Relaxed structures: GaAl2P3

One point defect at a time was put into GaAl2P3: Al vacancy; P vacancy (next to 3 Al and 1 Ga); H interstitial. The perfect cell has 30 atoms. Its lattice was held, and the atoms relaxed.

A neutral H interstitial in GaAl2P3 (Imm2), 30-atom cell, relaxed in PBE:
31
Lattice="5.8444 -5.8426 2.7527 -5.8444 -5.8426 -2.7527 7.7925 0 -5.5054" pbc="T T T"
P 2.035 -5.843 -6.91
Ga 3.971 -5.843 -5.508
Ga 0.771 -5.843 -4.943
P 0.018 -7.874 -4.062
P 3.911 -7.789 -4.121
P 7.794 -7.8 -4.137
P 3.911 -3.897 -4.121
P 7.794 -3.885 -4.137
P 0.018 -3.811 -4.062
Al 5.857 -7.781 -2.762
Al 9.741 -7.848 -2.792
Al 5.857 -3.904 -2.762
Al 9.741 -3.838 -2.792
Al -1.934 -7.785 -2.722
Al 1.983 -7.805 -2.723
Al -1.934 -3.9 -2.722
Al 1.983 -3.88 -2.723
P 9.516 -5.843 -1.524
P -1.878 -5.843 -1.369
P 1.964 -5.843 -1.381
P 5.822 -5.843 -1.382
P 1.975 -9.746 -1.342
P 1.975 -1.94 -1.342
H 10.673 -5.843 -0.681
Al 0.007 -9.733 -0.002
Ga 0.048 -5.843 0.011
Ga 3.888 -5.843 0.003
Ga 7.715 -5.843 0.044
Al 0.007 -1.953 -0.002
P 3.909 -7.788 1.386
P 3.909 -3.898 1.386
